Relaxed structures: AgAlO2

The crystal structure of AgAlO2 at 8 GPa was changed from I4mm to Pna21 or P63/mmc. The composition was held, and the atoms and the lattice relaxed at 8 GPa within each structure's symmetry.

AgAlO2 (I4mm), at 8 GPa, relaxed in optB88-vdW (SIESTA):
{"group": "I4mm", "cell": {"a": 3.634, "c": 8.027}, "sites": [["Ag", "2a", 0, 0, 0.1435], ["Al", "2a", 0, 0, 0.4534], ["O", "4b", 0, 0.5, 0.4515]]}

AgAlO2 (Pna21), at 8 GPa, relaxed in r2SCAN+D3(BJ) (our DFT code):
{"group": "Pna2_1", "cell": {"a": 5.128, "b": 6.88, "c": 5.355}, "sites": [["Ag", "4a", 0.0553, 0.6494, 0.0087], ["Al", "4a", 0.0773, 0.1242, 0.0009], ["O", "4a", 0.031, 0.0629, 0.3114], ["O", "4a", 0.0931, 0.6623, 0.4419]]}

AgAlO2 (Pna21), at 8 GPa, relaxed in PBE+D3(BJ) (our DFT code):
{"group": "Pna2_1", "cell": {"a": 5.147, "b": 6.891, "c": 5.395}, "sites": [["Ag", "4a", 0.0571, 0.6518, 0.0109], ["Al", "4a", 0.0797, 0.1239, 0], ["O", "4a", 0.0313, 0.0631, 0.3103], ["O", "4a", 0.0893, 0.6603, 0.4417]]}

AgAlO2 (Pna21), at 8 GPa, relaxed in optB88-vdW (SIESTA):
{"group": "Pna2_1", "cell": {"a": 5.177, "b": 6.992, "c": 5.415}, "sites": [["Ag", "4a", 0.0589, 0.6496, 0.0086], ["Al", "4a", 0.0796, 0.1244, 0.0007], ["O", "4a", 0.0271, 0.0627, 0.3108], ["O", "4a", 0.0887, 0.6608, 0.4427]]}

AgAlO2 (P63/mmc), at 8 GPa, relaxed in r2SCAN+D3(BJ) (our DFT code):
{"group": "P6_3/mmc", "cell": {"a": 2.822, "c": 12.11}, "sites": [["Ag", "2c", "1/3", "2/3", 0.25], ["Al", "2a", 0, 0, 0], ["O", "4f", "1/3", "2/3", 0.0787]]}

AgAlO2 (P63/mmc), at 8 GPa, relaxed in PBE+D3(BJ) (our DFT code):
{"group": "P6_3/mmc", "cell": {"a": 2.838, "c": 12.15}, "sites": [["Ag", "2c", "1/3", "2/3", 0.25], ["Al", "2a", 0, 0, 0], ["O", "4f", "1/3", "2/3", 0.0788]]}

AgAlO2 (P63/mmc), at 8 GPa, relaxed in optB88-vdW (SIESTA):
{"group": "P6_3/mmc", "cell": {"a": 2.871, "c": 12.26}, "sites": [["Ag", "2c", "1/3", "2/3", 0.25], ["Al", "2a", 0, 0, 0], ["O", "4f", "1/3", "2/3", 0.0787]]}
